Relaxed structures: LiSr4Mg

Biaxial strain was applied to LiSr4Mg in the (100) plane. Positive strain is tensile. The atoms and the rest of the lattice relaxed, so that the only stress is the imposed one.

LiSr4Mg (I422), -1.5% biaxial strain in the (100) plane, relaxed in PBEsol (VASP):
{"group": "I222", "cell": {"a": 6.831, "b": 8.456, "c": 8.753}, "sites": [["Li", "2b", 0, 0.5, 0.5], ["Mg", "2a", 0, 0, 0], ["Sr", "8k", 0.2497, 0.1632, 0.666]]}

LiSr4Mg (I422), +1.5% biaxial strain in the (100) plane, relaxed in PBEsol (VASP):
{"group": "I222", "cell": {"a": 7.039, "b": 8.425, "c": 8.714}, "sites": [["Li", "2b", 0, 0.5, 0.5], ["Mg", "2a", 0, 0, 0], ["Sr", "8k", 0.2498, 0.1647, 0.6676]]}

LiSr4Mg (I422), +3% biaxial strain in the (100) plane, relaxed in PBEsol (VASP):
{"group": "I222", "cell": {"a": 7.143, "b": 8.281, "c": 8.843}, "sites": [["Li", "2b", 0, 0.5, 0.5], ["Mg", "2a", 0, 0, 0], ["Sr", "8k", 0.2495, 0.1638, 0.6696]]}

LiSr4Mg (I422), +3% biaxial strain in the (100) plane, other dimensions held, relaxed in PBEsol (VASP):
{"group": "I222", "cell": {"a": 7.143, "b": 8.585, "c": 8.843}, "sites": [["Li", "2b", 0, 0.5, 0.5], ["Mg", "2a", 0, 0, 0], ["Sr", "8k", 0.2498, 0.1651, 0.6677]]}
